Relaxed structures: SbP

Sheets with different numbers of (001) layers were taken from layered SbP, stacked as in the bulk. Each sheet stands free in vacuum, and its atoms and in-plane lattice relaxed.

SbP (Aem2), relaxed in PBE+D3(BJ) (VASP):
{"group": "Aem2", "cell": {"a": 4.754, "b": 3.827, "c": 10.567}, "sites": [["P", "4c", 0.3572, 0.25, 0.1317], ["Sb", "4c", 0.2191, 0.25, 0.3683]]}

A sheet of SbP (Aem2), 1 layer, relaxed in PBE+D3(BJ) (VASP):
4
Lattice="5.0742 0 0 0 3.7023 0 0 0 15.5001" pbc="T T F"
P 1.814 0.926 6.524
P 3.26 2.777 6.524
Sb 1.055 0.926 8.977
Sb 4.019 2.777 8.977

A sheet of SbP (Aem2), 2 layers, relaxed in PBE+D3(BJ) (VASP):
8
Lattice="4.8932 0 0 0 3.7785 0 0 0 20.7838" pbc="T T F"
P 1.732 0.945 6.509
P 3.161 2.834 6.509
Sb 1.048 0.945 8.999
Sb 3.845 2.834 8.999
P 3.132 0.945 11.8
P 1.761 2.834 11.8
Sb 3.85 0.945 14.26
Sb 1.043 2.834 14.26

A sheet of SbP (Aem2), 3 layers, relaxed in PBE+D3(BJ) (VASP):
12
Lattice="4.845 0 0 0 3.7934 0 0 0 26.0674" pbc="T T F"
P 1.709 0.948 6.499
P 3.136 2.845 6.499
Sb 1.047 0.948 8.996
Sb 3.798 2.845 8.996
P 3.103 0.948 11.8
P 1.742 2.845 11.8
Sb 3.799 0.948 14.284
Sb 1.046 2.845 14.284
P 1.737 0.948 17.079
P 3.108 2.845 17.079
Sb 1.043 0.948 19.545
Sb 3.802 2.845 19.545

A sheet of SbP (Aem2), 4 layers, relaxed in PBE+D3(BJ) (VASP):
16
Lattice="4.823 0 0 0 3.8002 0 0 0 31.351" pbc="T T F"
P 1.699 0.95 6.491
P 3.124 2.85 6.491
Sb 1.045 0.95 8.991
Sb 3.778 2.85 8.991
P 3.091 0.95 11.795
P 1.732 2.85 11.795
Sb 3.776 0.95 14.284
Sb 1.047 2.85 14.284
P 1.728 0.95 17.084
P 3.095 2.85 17.084
Sb 1.048 0.95 19.573
Sb 3.775 2.85 19.573
P 3.096 0.95 22.359
P 1.727 2.85 22.359
Sb 3.781 0.95 24.826
Sb 1.042 2.85 24.826
